MoRu2Co (Cmcm)

This crystal was modelled from MoIr2Co (Cmcm) by replacing Ir by Ru.

Method
The geometry is from PBEsol (VASP, 450 eV cutoff) under symmetry constraints. Values from the machine-learned potential MACE-MPA-0 follow a separate relaxation.

Computing times, on virtual CPUs of a shared Intel Xeon server
Method | k-points | One run
PBEsol (VASP) | 8×8×9 | 2.4 min on 2 CPUs
r2SCAN (VASP) | 8×8×9 | 5.2 min on 4 CPUs
MACE-MPA-0 | n/a | under 1 s on 1 CPU
One run is the wall time to compute the 8-atom cell from scratch, at fixed geometry with those k-points, plus any analysis of its bands, orbitals and charges, which differs between methods.

The properties listed below are for a state with no moment on Co. The density of states is a broadened average over interpolated bands, and can be 20% or more from the value at the Fermi level itself.

Structure
The crystal is orthorhombic (Cmcm). Its primitive cell in JSON:
{"lattice_angstrom": [[2.6623, -4.575, 0.0], [2.6623, 4.575, 0.0], [0.0, 0.0, 4.2344]], "species": ["Co", "Co", "Mo", "Mo", "Ru", "Ru", "Ru", "Ru"], "fractional": [[0.3345, 0.6655, 0.75], [0.6655, 0.3345, 0.25], [0.8308, 0.1692, 0.75], [0.1692, 0.8308, 0.25], [0.8281, 0.6611, 0.75], [0.1719, 0.3389, 0.25], [0.6611, 0.8281, 0.25], [0.3389, 0.1719, 0.75]]}

Properties
Property | Method and value
Formation energy (eV/atom) | PBEsol gives −0.085, MACE-MPA-0 gives −0.013
Volume per atom (Å³) | PBEsol gives 12.89, MACE-MPA-0 gives 13.46
Bulk modulus (GPa) | MACE-MPA-0 gives 274
Density of states at E_F (states/eV per atom) | PBEsol gives 0.70

It has no band gap in PBEsol, and the states at the Fermi level are mainly Ru d and Co d.

Stability
At 0 K, MACE-MPA-0 finds no imaginary vibration in a supercell of 64 atoms.